Relaxed structures: MgLa3N

Biaxial strain was applied to MgLa3N in the (010) plane. Positive strain is tensile. Indices refer to the conventional cell of the ordered crystal (Pmmm). The atoms and the rest of the lattice relaxed, so that the only stress is the imposed one.

MgLa3N (Pmmm), relaxed in r2SCAN+SOC:
{"group": "Pmmm", "cell": {"a": 3.702, "b": 5.173, "c": 7.352}, "sites": [["La", "1a", 0, 0, 0], ["La", "2t", 0.5, 0.5, 0.2399], ["Mg", "1c", 0, 0, 0.5], ["N", "1e", 0, 0.5, 0]]}

MgLa3N (Pmmm), relaxed in HSE12s:
{"group": "Pmmm", "cell": {"a": 3.738, "b": 5.157, "c": 7.396}, "sites": [["La", "1a", 0, 0, 0], ["La", "2t", 0.5, 0.5, 0.237], ["Mg", "1c", 0, 0, 0.5], ["N", "1e", 0, 0.5, 0]]}

MgLa3N (Pmmm), -1% biaxial strain in the (010) plane, relaxed in r2SCAN:
{"group": "Pmmm", "cell": {"a": 3.669, "b": 5.203, "c": 7.269}, "sites": [["La", "1a", 0, 0, 0], ["La", "2t", 0.5, 0.5, 0.2422], ["Mg", "1c", 0, 0, 0.5], ["N", "1e", 0, 0.5, 0]]}

MgLa3N (Pmmm), -1% biaxial strain in the (010) plane, relaxed in PBEsol:
{"group": "Pmmm", "cell": {"a": 3.574, "b": 5.152, "c": 7.178}, "sites": [["La", "1a", 0, 0, 0], ["La", "2t", 0.5, 0.5, 0.2413], ["Mg", "1c", 0, 0, 0.5], ["N", "1e", 0, 0.5, 0]]}

MgLa3N (Pmmm), -1% biaxial strain in the (010) plane, relaxed in r2SCAN+SOC:
{"group": "Pmmm", "cell": {"a": 3.665, "b": 5.205, "c": 7.278}, "sites": [["La", "1a", 0, 0, 0], ["La", "2t", 0.5, 0.5, 0.2417], ["Mg", "1c", 0, 0, 0.5], ["N", "1e", 0, 0.5, 0]]}

MgLa3N (Pmmm), -1% biaxial strain in the (010) plane, relaxed in HSE06:
{"group": "Pmmm", "cell": {"a": 3.693, "b": 5.18, "c": 7.318}, "sites": [["La", "1a", 0, 0, 0], ["La", "2t", 0.5, 0.5, 0.2392], ["Mg", "1c", 0, 0, 0.5], ["N", "1e", 0, 0.5, 0]]}

MgLa3N (Pmmm), -1% biaxial strain in the (010) plane, relaxed in HSE12s:
{"group": "Pmmm", "cell": {"a": 3.7, "b": 5.188, "c": 7.328}, "sites": [["La", "1a", 0, 0, 0], ["La", "2t", 0.5, 0.5, 0.2387], ["Mg", "1c", 0, 0, 0.5], ["N", "1e", 0, 0.5, 0]]}

MgLa3N (Pmmm), -2% biaxial strain in the (010) plane, relaxed in r2SCAN:
{"group": "Pmmm", "cell": {"a": 3.632, "b": 5.24, "c": 7.196}, "sites": [["La", "1a", 0, 0, 0], ["La", "2t", 0.5, 0.5, 0.244], ["Mg", "1c", 0, 0, 0.5], ["N", "1e", 0, 0.5, 0]]}

MgLa3N (Pmmm), -2% biaxial strain in the (010) plane, relaxed in PBEsol:
{"group": "Pmmm", "cell": {"a": 3.538, "b": 5.185, "c": 7.105}, "sites": [["La", "1a", 0, 0, 0], ["La", "2t", 0.5, 0.5, 0.2433], ["Mg", "1c", 0, 0, 0.5], ["N", "1e", 0, 0.5, 0]]}

MgLa3N (Pmmm), -2% biaxial strain in the (010) plane, relaxed in r2SCAN+SOC:
{"group": "Pmmm", "cell": {"a": 3.628, "b": 5.241, "c": 7.204}, "sites": [["La", "1a", 0, 0, 0], ["La", "2t", 0.5, 0.5, 0.2435], ["Mg", "1c", 0, 0, 0.5], ["N", "1e", 0, 0.5, 0]]}

MgLa3N (Pmmm), -2% biaxial strain in the (010) plane, relaxed in HSE06:
{"group": "Pmmm", "cell": {"a": 3.656, "b": 5.215, "c": 7.244}, "sites": [["La", "1a", 0, 0, 0], ["La", "2t", 0.5, 0.5, 0.2412], ["Mg", "1c", 0, 0, 0.5], ["N", "1e", 0, 0.5, 0]]}

MgLa3N (Pmmm), -2% biaxial strain in the (010) plane, relaxed in HSE12s:
{"group": "Pmmm", "cell": {"a": 3.663, "b": 5.223, "c": 7.254}, "sites": [["La", "1a", 0, 0, 0], ["La", "2t", 0.5, 0.5, 0.2406], ["Mg", "1c", 0, 0, 0.5], ["N", "1e", 0, 0.5, 0]]}

MgLa3N (Pmmm), -3% biaxial strain in the (010) plane, relaxed in r2SCAN:
{"group": "Pmmm", "cell": {"a": 3.595, "b": 5.28, "c": 7.122}, "sites": [["La", "1a", 0, 0, 0], ["La", "2t", 0.5, 0.5, 0.2458], ["Mg", "1c", 0, 0, 0.5], ["N", "1e", 0, 0.5, 0]]}

MgLa3N (Pmmm), -3% biaxial strain in the (010) plane, relaxed in PBEsol:
{"group": "Pmmm", "cell": {"a": 3.502, "b": 5.223, "c": 7.033}, "sites": [["La", "1a", 0, 0, 0], ["La", "2t", 0.5, 0.5, 0.2453], ["Mg", "1c", 0, 0, 0.5], ["N", "1e", 0, 0.5, 0]]}

MgLa3N (Pmmm), -3% biaxial strain in the (010) plane, relaxed in r2SCAN+SOC:
{"group": "Pmmm", "cell": {"a": 3.59, "b": 5.282, "c": 7.131}, "sites": [["La", "1a", 0, 0, 0], ["La", "2t", 0.5, 0.5, 0.2454], ["Mg", "1c", 0, 0, 0.5], ["N", "1e", 0, 0.5, 0]]}

MgLa3N (Pmmm), -3% biaxial strain in the (010) plane, relaxed in HSE06:
{"group": "Pmmm", "cell": {"a": 3.619, "b": 5.254, "c": 7.171}, "sites": [["La", "1a", 0, 0, 0], ["La", "2t", 0.5, 0.5, 0.2433], ["Mg", "1c", 0, 0, 0.5], ["N", "1e", 0, 0.5, 0]]}

MgLa3N (Pmmm), -3% biaxial strain in the (010) plane, relaxed in HSE12s:
{"group": "Pmmm", "cell": {"a": 3.625, "b": 5.264, "c": 7.18}, "sites": [["La", "1a", 0, 0, 0], ["La", "2t", 0.5, 0.5, 0.2426], ["Mg", "1c", 0, 0, 0.5], ["N", "1e", 0, 0.5, 0]]}

MgLa3N (Pmmm), -3% biaxial strain in the (010) plane, other dimensions held, relaxed in r2SCAN:
{"group": "Pmmm", "cell": {"a": 3.595, "b": 5.171, "c": 7.122}, "sites": [["La", "1a", 0, 0, 0], ["La", "2t", 0.5, 0.5, 0.2472], ["Mg", "1c", 0, 0, 0.5], ["N", "1e", 0, 0.5, 0]]}

MgLa3N (Pmmm), -3% biaxial strain in the (010) plane, other dimensions held, relaxed in PBEsol:
{"group": "Pmmm", "cell": {"a": 3.502, "b": 5.121, "c": 7.033}, "sites": [["La", "1a", 0, 0, 0], ["La", "2t", 0.5, 0.5, 0.2466], ["Mg", "1c", 0, 0, 0.5], ["N", "1e", 0, 0.5, 0]]}

MgLa3N (Pmmm), -3% biaxial strain in the (010) plane, other dimensions held, relaxed in r2SCAN+SOC:
{"group": "Pmmm", "cell": {"a": 3.59, "b": 5.173, "c": 7.131}, "sites": [["La", "1a", 0, 0, 0], ["La", "2t", 0.5, 0.5, 0.2468], ["Mg", "1c", 0, 0, 0.5], ["N", "1e", 0, 0.5, 0]]}

MgLa3N (Pmmm), -3% biaxial strain in the (010) plane, other dimensions held, relaxed in HSE06:
{"group": "Pmmm", "cell": {"a": 3.619, "b": 5.15, "c": 7.171}, "sites": [["La", "1a", 0, 0, 0], ["La", "2t", 0.5, 0.5, 0.2443], ["Mg", "1c", 0, 0, 0.5], ["N", "1e", 0, 0.5, 0]]}

MgLa3N (Pmmm), -3% biaxial strain in the (010) plane, other dimensions held, relaxed in HSE12s:
{"group": "Pmmm", "cell": {"a": 3.625, "b": 5.158, "c": 7.18}, "sites": [["La", "1a", 0, 0, 0], ["La", "2t", 0.5, 0.5, 0.2436], ["Mg", "1c", 0, 0, 0.5], ["N", "1e", 0, 0.5, 0]]}
